Relaxed structures: CdZn4S3Se2

In CdZn4S3Se2, every Cd atom was replaced by Mg or Hg. Each began in the structure of CdZn4S3Se2, and the atoms and the lattice relaxed within its symmetry.

CdZn4S3Se2 (R3m), relaxed in r2SCAN:
{"group": "R3m", "cell": {"a": 3.933, "c": 48.983}, "sites": [["Cd", "3a", 0, 0, 0.0026], ["S", "3a", 0, 0, 0.0541], ["S", "3a", 0, 0, 0.5176], ["S", "3a", 0, 0, 0.9133], ["Se", "3a", 0, 0, 0.3111], ["Se", "3a", 0, 0, 0.7855], ["Zn", "3a", 0, 0, 0.2612], ["Zn", "3a", 0, 0, 0.47], ["Zn", "3a", 0, 0, 0.7355], ["Zn", "3a", 0, 0, 0.8657]]}

CdZn4S3Se2 (R3m), relaxed in PBEsol:
{"group": "R3m", "cell": {"a": 3.907, "c": 48.652}, "sites": [["Cd", "3a", 0, 0, 0.9973], ["S", "3a", 0, 0, 0.0866], ["S", "3a", 0, 0, 0.4823], ["S", "3a", 0, 0, 0.9459], ["Se", "3a", 0, 0, 0.2146], ["Se", "3a", 0, 0, 0.6888], ["Zn", "3a", 0, 0, 0.1343], ["Zn", "3a", 0, 0, 0.2647], ["Zn", "3a", 0, 0, 0.5299], ["Zn", "3a", 0, 0, 0.7388]]}

MgZn4S3Se2 (R3m), relaxed in r2SCAN:
{"group": "R3m", "cell": {"a": 3.917, "c": 48.355}, "sites": [["Mg", "3a", 0, 0, 0.0014], ["S", "3a", 0, 0, 0.0522], ["S", "3a", 0, 0, 0.5178], ["S", "3a", 0, 0, 0.9145], ["Se", "3a", 0, 0, 0.3134], ["Se", "3a", 0, 0, 0.7847], ["Zn", "3a", 0, 0, 0.2628], ["Zn", "3a", 0, 0, 0.4696], ["Zn", "3a", 0, 0, 0.7341], ["Zn", "3a", 0, 0, 0.8662]]}

MgZn4S3Se2 (R3m), relaxed in PBEsol:
{"group": "R3m", "cell": {"a": 3.893, "c": 48.175}, "sites": [["Mg", "3a", 0, 0, 0.0016], ["S", "3a", 0, 0, 0.0525], ["S", "3a", 0, 0, 0.5179], ["S", "3a", 0, 0, 0.9143], ["Se", "3a", 0, 0, 0.313], ["Se", "3a", 0, 0, 0.7848], ["Zn", "3a", 0, 0, 0.2625], ["Zn", "3a", 0, 0, 0.4697], ["Zn", "3a", 0, 0, 0.7342], ["Zn", "3a", 0, 0, 0.8661]]}

HgZn4S3Se2 (R3m), relaxed in r2SCAN:
{"group": "R3m", "cell": {"a": 3.932, "c": 49.173}, "sites": [["Hg", "3a", 0, 0, 0.0036], ["S", "3a", 0, 0, 0.0546], ["S", "3a", 0, 0, 0.5174], ["S", "3a", 0, 0, 0.9129], ["Se", "3a", 0, 0, 0.3105], ["Se", "3a", 0, 0, 0.7855], ["Zn", "3a", 0, 0, 0.2608], ["Zn", "3a", 0, 0, 0.4701], ["Zn", "3a", 0, 0, 0.7357], ["Zn", "3a", 0, 0, 0.8655]]}

HgZn4S3Se2 (R3m), relaxed in PBEsol:
{"group": "R3m", "cell": {"a": 3.908, "c": 48.83}, "sites": [["Hg", "3a", 0, 0, 0.9964], ["S", "3a", 0, 0, 0.087], ["S", "3a", 0, 0, 0.4825], ["S", "3a", 0, 0, 0.9455], ["Se", "3a", 0, 0, 0.2145], ["Se", "3a", 0, 0, 0.6894], ["Zn", "3a", 0, 0, 0.1345], ["Zn", "3a", 0, 0, 0.2645], ["Zn", "3a", 0, 0, 0.5299], ["Zn", "3a", 0, 0, 0.7392]]}

MgZn4S3Se2 (R3m), held on the lattice of CdZn4S3Se2, relaxed in r2SCAN:
{"group": "R3m", "cell": {"a": 3.933, "c": 48.984}, "sites": [["Mg", "3a", 0, 0, 0.0014], ["S", "3a", 0, 0, 0.0521], ["S", "3a", 0, 0, 0.5177], ["S", "3a", 0, 0, 0.9144], ["Se", "3a", 0, 0, 0.3133], ["Se", "3a", 0, 0, 0.7847], ["Zn", "3a", 0, 0, 0.2629], ["Zn", "3a", 0, 0, 0.4697], ["Zn", "3a", 0, 0, 0.7342], ["Zn", "3a", 0, 0, 0.8663]]}

MgZn4S3Se2 (R3m), held on the lattice of CdZn4S3Se2, relaxed in PBEsol:
{"group": "R3m", "cell": {"a": 3.907, "c": 48.652}, "sites": [["Mg", "3a", 0, 0, 0.0016], ["S", "3a", 0, 0, 0.0525], ["S", "3a", 0, 0, 0.5178], ["S", "3a", 0, 0, 0.9142], ["Se", "3a", 0, 0, 0.3129], ["Se", "3a", 0, 0, 0.7848], ["Zn", "3a", 0, 0, 0.2625], ["Zn", "3a", 0, 0, 0.4698], ["Zn", "3a", 0, 0, 0.7344], ["Zn", "3a", 0, 0, 0.8662]]}
